Computed properties of NaSb3O9 (P6/mmm)

NaSb3O9 was derived from KW3O9 (P6mm) by replacing K by Na, then replacing W by Sb.

How was it computed?
VASP relaxed the cell in PBE, with PBE PAW potentials (O, Na_pv, Sb), a 520 eV cutoff, Gaussian smearing of 0.1 eV. A copy was also relaxed with the machine-learned potential PET-OMAD-S.

Computing times, on virtual CPUs of a shared server
Method | k-points | One run
PBE (VASP) | 5×5×9 | 2.8 min on 2 CPUs
r2SCAN (VASP) | 5×5×9 | 4.4 min on 6 CPUs
PET-OMAD-S | n/a | under 1 s on 1 CPU
One run is the wall time to compute the 13-atom cell from scratch, at fixed geometry with those k-points, plus any analysis of its bands, orbitals and charges, which differs between methods.

A machine-learned potential finds that this structure, once disturbed, distorts and gains at least 6 meV per atom. The density of states is a broadened average over interpolated bands, and can be 20% or more from the value at the Fermi level itself.

Where are the atoms?
The crystal is hexagonal (P6/mmm). Its primitive cell in fractional coordinates:
a, b, c = 7.488, 7.488, 3.956 Å; α, β, γ = 90°, 90°, 120°
O 0.1994 0.3988 0.5308
O 0.8006 0.6012 0.5308
O 0.8006 0.1994 0.5308
O 0.1994 0.8006 0.5308
O 0.6012 0.8006 0.5308
O 0.3988 0.1994 0.5308
O 0 0.5 0.0308
O 0.5 0.5 0.0308
O 0.5 0 0.0308
Na 0 0 0.5308
Sb 0 0.5 0.5308
Sb 0.5 0.5 0.5308
Sb 0.5 0 0.5308

What does the calculation predict?
Property | Method and value
Formation energy (eV/atom) | PBE gives −1.128
Volume per atom (Å³) | PBE gives 14.77, PET-OMAD-S gives 14.43
Bulk modulus (GPa) | PET-OMAD-S gives 136
Density of states within 0.4 eV of E_F (states/eV per atom) | PBE gives 0.51
Highest phonon at Γ (cm⁻¹) | PET-OMAD-S gives 780

It has no band gap in PBE, and the states at the Fermi level are mainly O p.

What is known of its stability?
At 0 K, local-orbital PBEsol in the program SIESTA finds it unstable, with imaginary vibration at the zone centre (down to 45i cm⁻¹).